NaLaNb2O6 (P4/mmm)

This crystal was derived from NaLaTi2O6 (P4/mmm; itself made from SrTiO3 by substitution) by replacing Ti by Nb.

How was it computed?
VASP relaxed the cell in r2SCAN, with PBE PAW potentials (O, Na_pv, Nb_sv, La), a 520 eV cutoff, Gaussian smearing of 0.1 eV. A copy was also relaxed with the machine-learned potential MACE-MPA-0.

Computing times, on virtual CPUs of a shared Intel Xeon server
Method | k-points | One run
r2SCAN (VASP) | 9×9×4 | 3.3 min on 2 CPUs
MS2 (VASP) | 9×9×4 | 6.3 min on 1 CPU
MACE-MPA-0 | n/a | under 1 s on 1 CPU
One run is the wall time to compute the 10-atom cell from scratch, at fixed geometry with those k-points, plus any analysis of its bands, orbitals and charges, which differs between methods.

A machine-learned potential finds that this structure, once disturbed, distorts and gains at least 29 meV per atom. The density of states is a broadened average over interpolated bands, and can be 20% or more from the value at the Fermi level itself.

What does the calculation predict?
Property | r2SCAN | MACE-MPA-0
Formation energy (eV/atom) | −2.995 | −2.777
Volume per atom (Å³) | 12.92 | 13.26
Bulk modulus (GPa) | n/a | 186
Density of states at E_F (states/eV per atom) | 0.28 | n/a

It has no band gap in r2SCAN, and the states at the Fermi level are mainly Nb d.

What is known of its stability?
At 0 K, MACE-MPA-0 finds it unstable, with imaginary vibration at the zone centre (down to 105i cm⁻¹).

Where are the atoms?
The crystal is tetragonal (P4/mmm). Its primitive cell in JSON:
{"lattice_angstrom": [[2.8452, 0.0, 2.8452], [2.8452, 0.0, -2.8452], [0.0, 7.9793, 0.0]], "species": ["O", "O", "O", "O", "O", "O", "Na", "Nb", "Nb", "La"], "fractional": [[0.0, 0.5, 0.2659], [0.5, 0.0, 0.2659], [0.5, 0.5, 0.0], [0.0, 0.5, 0.7341], [0.5, 0.0, 0.7341], [0.5, 0.5, 0.5], [0.0, 0.0, 0.0], [0.5, 0.5, 0.2465], [0.5, 0.5, 0.7535], [0.0, 0.0, 0.5]]}